Relaxed structures: Ge2SSe

In Ge2SSe, one S atom in 12 (site 1 of 3) was replaced by Cl, As or Sb. All runs used one cell of 48 atoms, in which the atoms and the lattice relaxed.

Cl substituting for S (site 1 of 3) in Ge2SSe (P3m1), 1 in 12, relaxed in PBEsol:
{"group": "P3m1", "cell": {"a": 7.705, "c": 19.484}, "sites": [["Cl", "1a", 0, 0, 0.9148], ["Ge", "1a", 0, 0, 0.1669], ["Ge", "1a", 0, 0, 0.6699], ["Ge", "1b", "1/3", "2/3", 0.3402], ["Ge", "1b", "1/3", "2/3", 0.8435], ["Ge", "1c", "2/3", "1/3", 0.0059], ["Ge", "1c", "2/3", "1/3", 0.5121], ["Ge", "3d", 0.0136, 0.5068, 0.6683], ["Ge", "3d", 0.1631, 0.3261, 0.5114], ["Ge", "3d", 0.1689, 0.3378, 0.0084], ["Ge", "3d", 0.3358, 0.1679, 0.3401], ["Ge", "3d", 0.3588, 0.1794, 0.8398], ["Ge", "3d", 0.5002, 0.0004, 0.1678], ["S", "1b", "1/3", "2/3", 0.0751], ["S", "1b", "1/3", "2/3", 0.5814], ["S", "3d", 0.3307, 0.1654, 0.5777], ["S", "3d", 0.3332, 0.1666, 0.0727], ["S", "3d", 0.5023, 0.0045, 0.9094], ["Se", "1a", 0, 0, 0.4152], ["Se", "1c", "2/3", "1/3", 0.242], ["Se", "1c", "2/3", "1/3", 0.7481], ["Se", "3d", 0.1666, 0.3332, 0.241], ["Se", "3d", 0.1677, 0.3355, 0.7441], ["Se", "3d", 0.5002, 0.0004, 0.4142]]}

As substituting for S (site 1 of 3) in Ge2SSe (P3m1), 1 in 12, relaxed in PBEsol:
{"group": "P3m1", "cell": {"a": 7.651, "c": 19.454}, "sites": [["As", "1a", 0, 0, 0.9168], ["Ge", "1a", 0, 0, 0.1656], ["Ge", "1a", 0, 0, 0.6723], ["Ge", "1b", "1/3", "2/3", 0.3391], ["Ge", "1b", "1/3", "2/3", 0.8461], ["Ge", "1c", "2/3", "1/3", 0.0053], ["Ge", "1c", "2/3", "1/3", 0.5119], ["Ge", "3d", 0.003, 0.5015, 0.1635], ["Ge", "3d", 0.1639, 0.3279, 0.0053], ["Ge", "3d", 0.1667, 0.3333, 0.511], ["Ge", "3d", 0.3334, 0.1667, 0.847], ["Ge", "3d", 0.3345, 0.1672, 0.3373], ["Ge", "3d", 0.5007, 0.0013, 0.6713], ["S", "1b", "1/3", "2/3", 0.0764], ["S", "1b", "1/3", "2/3", 0.5769], ["S", "3d", 0, 0.5, 0.9132], ["S", "3d", 0.3324, 0.1662, 0.5778], ["S", "3d", 0.3348, 0.1674, 0.073], ["Se", "1a", 0, 0, 0.4119], ["Se", "1c", "2/3", "1/3", 0.2393], ["Se", "1c", "2/3", "1/3", 0.7438], ["Se", "3d", 0.1666, 0.3332, 0.2397], ["Se", "3d", 0.1671, 0.3342, 0.746], ["Se", "3d", 0.5003, 0.0006, 0.4129]]}

Sb substituting for S (site 1 of 3) in Ge2SSe (P3m1), 1 in 12, relaxed in PBEsol:
{"group": "P3m1", "cell": {"a": 7.672, "c": 19.595}, "sites": [["Ge", "1a", 0, 0, 0.1678], ["Ge", "1a", 0, 0, 0.6717], ["Ge", "1b", "1/3", "2/3", 0.3403], ["Ge", "1b", "1/3", "2/3", 0.8447], ["Ge", "1c", "2/3", "1/3", 0.0059], ["Ge", "1c", "2/3", "1/3", 0.5116], ["Ge", "3d", 0.0023, 0.5011, 0.6691], ["Ge", "3d", 0.0032, 0.5016, 0.1662], ["Ge", "3d", 0.1657, 0.3314, 0.0098], ["Ge", "3d", 0.1659, 0.3319, 0.5106], ["Ge", "3d", 0.3351, 0.1676, 0.3384], ["Ge", "3d", 0.3502, 0.1751, 0.8442], ["S", "1b", "1/3", "2/3", 0.082], ["S", "1b", "1/3", "2/3", 0.5757], ["S", "3d", 0.3313, 0.1657, 0.5762], ["S", "3d", 0.335, 0.1675, 0.074], ["S", "3d", 0.5017, 0.0033, 0.9116], ["Sb", "1a", 0, 0, 0.916], ["Se", "1a", 0, 0, 0.4119], ["Se", "1c", "2/3", "1/3", 0.2411], ["Se", "1c", "2/3", "1/3", 0.739], ["Se", "3d", 0.1664, 0.3328, 0.2407], ["Se", "3d", 0.1679, 0.3359, 0.7437], ["Se", "3d", 0.5004, 0.0007, 0.4128]]}
